Relaxed structures: InAl4As4Sb

Biaxial strain was applied to InAl4As4Sb in the (0001) plane. Positive strain is tensile. Indices refer to the conventional cell of the ordered crystal (R3m). The atoms and the rest of the lattice relaxed, so that the only stress is the imposed one.

InAl4As4Sb (R3m), relaxed in PBEsol (VASP):
{"group": "R3m", "cell": {"a": 4.143, "c": 50.802}, "sites": [["Al", "3a", 0, 0, 0.0005], ["Al", "3a", 0, 0, 0.1997], ["Al", "3a", 0, 0, 0.3971], ["Al", "3a", 0, 0, 0.8028], ["As", "3a", 0, 0, 0.1511], ["As", "3a", 0, 0, 0.3486], ["As", "3a", 0, 0, 0.5478], ["As", "3a", 0, 0, 0.9523], ["In", "3a", 0, 0, 0.5997], ["Sb", "3a", 0, 0, 0.7505]]}

InAl4As4Sb (R3m), -1% biaxial strain in the (0001) plane, relaxed in HSE06 (VASP):
{"group": "R3m", "cell": {"a": 4.1, "c": 51.098}, "sites": [["Al", "3a", 0, 0, 0.1974], ["Al", "3a", 0, 0, 0.603], ["Al", "3a", 0, 0, 0.8006], ["Al", "3a", 0, 0, 0.9996], ["As", "3a", 0, 0, 0.0474], ["As", "3a", 0, 0, 0.4521], ["As", "3a", 0, 0, 0.6511], ["As", "3a", 0, 0, 0.8488], ["In", "3a", 0, 0, 0.4005], ["Sb", "3a", 0, 0, 0.2494]]}

InAl4As4Sb (R3m), -1% biaxial strain in the (0001) plane, relaxed in PBEsol (VASP):
{"group": "R3m", "cell": {"a": 4.101, "c": 51.09}, "sites": [["Al", "3a", 0, 0, 0.1973], ["Al", "3a", 0, 0, 0.6031], ["Al", "3a", 0, 0, 0.8005], ["Al", "3a", 0, 0, 0.9997], ["As", "3a", 0, 0, 0.0475], ["As", "3a", 0, 0, 0.4521], ["As", "3a", 0, 0, 0.6512], ["As", "3a", 0, 0, 0.8487], ["In", "3a", 0, 0, 0.4006], ["Sb", "3a", 0, 0, 0.2493]]}

InAl4As4Sb (R3m), -1% biaxial strain in the (0001) plane, relaxed in r2SCAN (VASP):
{"group": "R3m", "cell": {"a": 4.103, "c": 51.131}, "sites": [["Al", "3a", 0, 0, 0.1973], ["Al", "3a", 0, 0, 0.6031], ["Al", "3a", 0, 0, 0.8005], ["Al", "3a", 0, 0, 0.9996], ["As", "3a", 0, 0, 0.0474], ["As", "3a", 0, 0, 0.4522], ["As", "3a", 0, 0, 0.6512], ["As", "3a", 0, 0, 0.8487], ["In", "3a", 0, 0, 0.4005], ["Sb", "3a", 0, 0, 0.2494]]}

InAl4As4Sb (R3m), -0.5% biaxial strain in the (0001) plane, relaxed in HSE06 (VASP):
{"group": "R3m", "cell": {"a": 4.121, "c": 50.964}, "sites": [["Al", "3a", 0, 0, 0.1974], ["Al", "3a", 0, 0, 0.6029], ["Al", "3a", 0, 0, 0.8005], ["Al", "3a", 0, 0, 0.9996], ["As", "3a", 0, 0, 0.0475], ["As", "3a", 0, 0, 0.4522], ["As", "3a", 0, 0, 0.6512], ["As", "3a", 0, 0, 0.8489], ["In", "3a", 0, 0, 0.4004], ["Sb", "3a", 0, 0, 0.2495]]}

InAl4As4Sb (R3m), -0.5% biaxial strain in the (0001) plane, relaxed in PBEsol (VASP):
{"group": "R3m", "cell": {"a": 4.122, "c": 50.945}, "sites": [["Al", "3a", 0, 0, 0.0004], ["Al", "3a", 0, 0, 0.1996], ["Al", "3a", 0, 0, 0.397], ["Al", "3a", 0, 0, 0.8027], ["As", "3a", 0, 0, 0.1512], ["As", "3a", 0, 0, 0.3487], ["As", "3a", 0, 0, 0.5479], ["As", "3a", 0, 0, 0.9524], ["In", "3a", 0, 0, 0.5995], ["Sb", "3a", 0, 0, 0.7506]]}

InAl4As4Sb (R3m), -0.5% biaxial strain in the (0001) plane, relaxed in r2SCAN (VASP):
{"group": "R3m", "cell": {"a": 4.124, "c": 50.999}, "sites": [["Al", "3a", 0, 0, 0.1973], ["Al", "3a", 0, 0, 0.603], ["Al", "3a", 0, 0, 0.8005], ["Al", "3a", 0, 0, 0.9996], ["As", "3a", 0, 0, 0.0475], ["As", "3a", 0, 0, 0.4522], ["As", "3a", 0, 0, 0.6512], ["As", "3a", 0, 0, 0.8488], ["In", "3a", 0, 0, 0.4004], ["Sb", "3a", 0, 0, 0.2495]]}

InAl4As4Sb (R3m), +0.5% biaxial strain in the (0001) plane, relaxed in HSE06 (VASP):
{"group": "R3m", "cell": {"a": 4.162, "c": 50.705}, "sites": [["Al", "3a", 0, 0, 0.0006], ["Al", "3a", 0, 0, 0.1996], ["Al", "3a", 0, 0, 0.3972], ["Al", "3a", 0, 0, 0.8027], ["As", "3a", 0, 0, 0.151], ["As", "3a", 0, 0, 0.3487], ["As", "3a", 0, 0, 0.5477], ["As", "3a", 0, 0, 0.9523], ["In", "3a", 0, 0, 0.5998], ["Sb", "3a", 0, 0, 0.7503]]}

InAl4As4Sb (R3m), +0.5% biaxial strain in the (0001) plane, relaxed in PBEsol (VASP):
{"group": "R3m", "cell": {"a": 4.163, "c": 50.661}, "sites": [["Al", "3a", 0, 0, 0.1971], ["Al", "3a", 0, 0, 0.6028], ["Al", "3a", 0, 0, 0.8002], ["Al", "3a", 0, 0, 0.9995], ["As", "3a", 0, 0, 0.0478], ["As", "3a", 0, 0, 0.4523], ["As", "3a", 0, 0, 0.6515], ["As", "3a", 0, 0, 0.849], ["In", "3a", 0, 0, 0.4002], ["Sb", "3a", 0, 0, 0.2496]]}

InAl4As4Sb (R3m), +0.5% biaxial strain in the (0001) plane, relaxed in r2SCAN (VASP):
{"group": "R3m", "cell": {"a": 4.165, "c": 50.742}, "sites": [["Al", "3a", 0, 0, 0.0005], ["Al", "3a", 0, 0, 0.1997], ["Al", "3a", 0, 0, 0.3972], ["Al", "3a", 0, 0, 0.8028], ["As", "3a", 0, 0, 0.1511], ["As", "3a", 0, 0, 0.3486], ["As", "3a", 0, 0, 0.5477], ["As", "3a", 0, 0, 0.9524], ["In", "3a", 0, 0, 0.5998], ["Sb", "3a", 0, 0, 0.7503]]}

InAl4As4Sb (R3m), +1% biaxial strain in the (0001) plane, relaxed in HSE06 (VASP):
{"group": "R3m", "cell": {"a": 4.183, "c": 50.578}, "sites": [["Al", "3a", 0, 0, 0.1972], ["Al", "3a", 0, 0, 0.6027], ["Al", "3a", 0, 0, 0.8003], ["Al", "3a", 0, 0, 0.9994], ["As", "3a", 0, 0, 0.0478], ["As", "3a", 0, 0, 0.4523], ["As", "3a", 0, 0, 0.6514], ["As", "3a", 0, 0, 0.849], ["In", "3a", 0, 0, 0.4001], ["Sb", "3a", 0, 0, 0.2498]]}

InAl4As4Sb (R3m), +1% biaxial strain in the (0001) plane, relaxed in PBEsol (VASP):
{"group": "R3m", "cell": {"a": 4.184, "c": 50.523}, "sites": [["Al", "3a", 0, 0, 0.0006], ["Al", "3a", 0, 0, 0.1998], ["Al", "3a", 0, 0, 0.3973], ["Al", "3a", 0, 0, 0.8029], ["As", "3a", 0, 0, 0.151], ["As", "3a", 0, 0, 0.3485], ["As", "3a", 0, 0, 0.5477], ["As", "3a", 0, 0, 0.9521], ["In", "3a", 0, 0, 0.5999], ["Sb", "3a", 0, 0, 0.7503]]}

InAl4As4Sb (R3m), +1% biaxial strain in the (0001) plane, relaxed in r2SCAN (VASP):
{"group": "R3m", "cell": {"a": 4.186, "c": 50.617}, "sites": [["Al", "3a", 0, 0, 0.0006], ["Al", "3a", 0, 0, 0.1997], ["Al", "3a", 0, 0, 0.3972], ["Al", "3a", 0, 0, 0.8029], ["As", "3a", 0, 0, 0.151], ["As", "3a", 0, 0, 0.3486], ["As", "3a", 0, 0, 0.5476], ["As", "3a", 0, 0, 0.9523], ["In", "3a", 0, 0, 0.5999], ["Sb", "3a", 0, 0, 0.7502]]}

InAl4As4Sb (R3m), +1% biaxial strain in the (0001) plane, other dimensions held, relaxed in HSE06 (VASP):
{"group": "R3m", "cell": {"a": 4.183, "c": 50.834}, "sites": [["Al", "3a", 0, 0, 0.1973], ["Al", "3a", 0, 0, 0.6027], ["Al", "3a", 0, 0, 0.8004], ["Al", "3a", 0, 0, 0.9994], ["As", "3a", 0, 0, 0.0477], ["As", "3a", 0, 0, 0.4523], ["As", "3a", 0, 0, 0.6513], ["As", "3a", 0, 0, 0.849], ["In", "3a", 0, 0, 0.4001], ["Sb", "3a", 0, 0, 0.2498]]}

InAl4As4Sb (R3m), +1% biaxial strain in the (0001) plane, other dimensions held, relaxed in PBEsol (VASP):
{"group": "R3m", "cell": {"a": 4.184, "c": 50.802}, "sites": [["Al", "3a", 0, 0, 0.0005], ["Al", "3a", 0, 0, 0.1998], ["Al", "3a", 0, 0, 0.3972], ["Al", "3a", 0, 0, 0.8028], ["As", "3a", 0, 0, 0.151], ["As", "3a", 0, 0, 0.3486], ["As", "3a", 0, 0, 0.5477], ["As", "3a", 0, 0, 0.9522], ["In", "3a", 0, 0, 0.5998], ["Sb", "3a", 0, 0, 0.7503]]}

InAl4As4Sb (R3m), +1% biaxial strain in the (0001) plane, other dimensions held, relaxed in r2SCAN (VASP):
{"group": "R3m", "cell": {"a": 4.186, "c": 50.869}, "sites": [["Al", "3a", 0, 0, 0.0005], ["Al", "3a", 0, 0, 0.1997], ["Al", "3a", 0, 0, 0.3972], ["Al", "3a", 0, 0, 0.8028], ["As", "3a", 0, 0, 0.1511], ["As", "3a", 0, 0, 0.3486], ["As", "3a", 0, 0, 0.5477], ["As", "3a", 0, 0, 0.9523], ["In", "3a", 0, 0, 0.5999], ["Sb", "3a", 0, 0, 0.7503]]}
